Relaxed structures from a DFT study of interstitial Cu in Ga2O3 (R-3c)

They can include metastable forms and reference structures, such as a clean host or a free molecule. Learned potentials proposed many of the starting structures, and made any amorphous part.

A periodic cell (CuGa32O48, charge +2, net moment 1 μB), relaxed in DD-RSH-CAM:
81
Lattice="-4.9855 -8.6352 0 -9.971 0 0 -4.9855 -2.8784 -8.9624" pbc="T T T"
Ga -9.971 -8.655 -8.688
Ga -12.468 -4.308 -8.688
Ga -7.456 -4.307 -8.695
Ga -14.952 -8.624 -8.469
O -9.167 -7.066 -7.943
O -11.499 -5.791 -7.925
O -9.228 -4.393 -7.939
O -13.953 -10.064 -7.792
O -8.985 -10.073 -7.836
O -16.697 -8.776 -7.79
O -11.681 -8.743 -7.81
O -14.197 -7.045 -7.79
O -6.496 -5.742 -7.84
O -14.185 -4.45 -7.844
O -11.703 -2.769 -7.816
O -6.725 -2.741 -7.844
Ga -12.463 -7.19 -7
Ga -7.46 -7.186 -7.017
Ga -9.963 -2.863 -7.016
Ga -4.981 -2.881 -7.033
Ga -9.941 -5.749 -6.815
Ga -17.453 -10.069 -6.411
Ga -12.454 -10.072 -6.415
Ga -14.94 -5.752 -6.418
O -8.235 -5.837 -5.684
O -15.703 -10.227 -5.593
O -10.731 -10.218 -5.599
O -13.194 -8.49 -5.58
O -8.235 -8.484 -5.583
O -15.93 -7.195 -5.595
O -10.842 -7.13 -5.59
O -13.193 -5.897 -5.575
O -10.735 -4.299 -5.597
O -5.71 -4.183 -5.614
O -13.45 -2.859 -5.599
O -8.474 -2.891 -5.593
Ga -9.969 -8.682 -4.79
Ga -14.951 -8.637 -4.766
Ga -12.515 -4.288 -4.777
Ga -7.421 -4.297 -4.823
Cu -9.97 -5.755 -4.481
Ga -7.425 -7.223 -4.184
Ga -4.99 -2.873 -4.196
Ga -9.972 -2.828 -4.171
Ga -12.519 -7.213 -4.139
O -6.49 -8.652 -3.362
O -11.467 -8.62 -3.368
O -9.206 -7.212 -3.364
O -6.748 -5.614 -3.387
O -9.098 -4.38 -3.371
O -4.01 -4.316 -3.367
O -11.706 -3.026 -3.378
O -6.747 -3.02 -3.381
O -9.209 -1.293 -3.362
O -4.237 -1.283 -3.368
O -14.23 -7.328 -3.348
O -11.706 -5.674 -3.277
Ga -2.487 -1.441 -2.55
Ga -5.001 -5.759 -2.544
Ga -7.486 -1.438 -2.546
Ga -9.999 -5.761 -2.146
Ga -7.478 -4.321 -1.961
Ga -14.96 -8.629 -1.928
Ga -9.977 -8.647 -1.946
Ga -12.48 -4.324 -1.944
O -5.743 -4.466 -1.172
O -8.259 -2.768 -1.152
O -3.243 -2.735 -1.171
O -5.988 -1.446 -1.169
O -13.216 -8.769 -1.118
O -8.238 -8.741 -1.145
O -5.755 -7.06 -1.117
O -13.445 -5.769 -1.122
O -10.955 -1.438 -1.125
O -10.713 -7.118 -1.023
O -8.441 -5.72 -1.036
O -10.774 -4.444 -1.018
Ga -4.989 -2.886 -0.492
Ga -12.485 -7.203 -0.266
Ga -7.472 -7.203 -0.273
Ga -9.969 -2.856 -0.274
